Relaxed structures: KBa3Ru2O9

One point defect at a time was put into KBa3Ru2O9: O vacancy (6-fold site); Ru vacancy; O interstitial. The perfect cell has 30 atoms. Its lattice was held, and the atoms relaxed.

A neutral O vacancy (6-fold site) in KBa3Ru2O9 (P63/mmc), 30-atom cell, spin-polarized, relaxed in PBE:
{"group": "Amm2", "cell": {"a": 17.002, "b": 5.89, "c": 10.202}, "sites": [["Ba", "2a", 0, 0, 0.9979], ["Ba", "2b", 0.5, 0, 0.001], ["Ba", "4c", 0.1177, 0, 0.3318], ["Ba", "4c", 0.3748, 0, 0.6729], ["K", "4c", 0.2509, 0, 0.9993], ["O", "2a", 0, 0, 0.5126], ["O", "4c", 0.1395, 0, 0.8218], ["O", "4c", 0.3663, 0, 0.1758], ["O", "4d", 0, 0.2274, 0.7418], ["O", "4e", 0.5, 0.2465, 0.2322], ["O", "8f", 0.1379, 0.2372, 0.5856], ["O", "8f", 0.3816, 0.2227, 0.432], ["Ru", "4c", 0.0841, 0, 0.6647], ["Ru", "4c", 0.4255, 0, 0.3259]]}

A neutral Ru vacancy in KBa3Ru2O9 (P63/mmc), 30-atom cell, spin-polarized, relaxed in PBE:
29
Lattice="5.8899 0 0 -2.945 5.1008 0 0 0 17.0024" pbc="T T T"
O 0 1.794 1.777
O -1.391 4.204 1.777
O 1.391 4.204 1.777
Ba 2.945 1.7 1.946
Ru 0 3.401 2.677
Ba 0 0 4.073
O -1.34 2.627 4.081
O 1.34 2.627 4.081
O 0 4.948 4.081
Ru 0 3.401 5.507
Ba 2.945 1.7 6.101
O 0 1.784 6.379
O -1.4 4.209 6.379
O 1.4 4.209 6.379
K 0 0 8.364
O 1.129 0.652 10.614
O 4.761 0.652 10.614
O 2.945 3.798 10.614
Ba 0 3.401 10.985
Ba 0 0 12.929
O 2.945 0.123 13.085
O 1.579 2.489 13.085
O 4.311 2.489 13.085
Ru 2.945 1.7 14.111
Ba 0 3.401 15.106
O 1.626 0.939 15.222
O 4.264 0.939 15.222
O 2.945 3.223 15.222
K 0 0 16.938

A neutral O interstitial in KBa3Ru2O9 (P63/mmc), 30-atom cell, spin-polarized, relaxed in PBE:
31
Lattice="5.8899 0 0 -2.945 5.1008 0 0 0 17.0024" pbc="T T T"
K 2.955 5.056 0.063
O -1.279 4.305 1.848
O -0.149 1.746 1.918
O 1.479 4.012 1.964
Ba 2.893 1.656 2.195
Ru -0.036 3.355 2.812
O -1.477 2.697 4.158
O 0.01 4.879 4.231
Ba 2.84 5.053 4.241
O 1.184 2.496 4.283
Ru -0.159 3.345 5.647
Ba 2.769 1.649 6.398
O -0.357 1.728 6.486
O -1.542 4.245 6.48
O 1.223 4.076 6.601
K 2.881 5.02 8.483
O 1.865 1.815 8.911
O 1.825 1.294 10.227
O 4.502 0.784 10.649
O 3.266 3.491 10.732
Ba 0.233 3.433 10.836
Ru 3.25 1.81 11.435
O 2.918 0.199 12.769
O 1.831 2.547 12.817
O 4.52 2.368 12.935
Ba -2.838 5.072 13.042
Ru 3.022 1.65 14.262
Ba 0.07 3.355 15.024
O 1.511 1.004 15.139
O 4.278 0.64 15.187
O 3.202 3.231 15.225
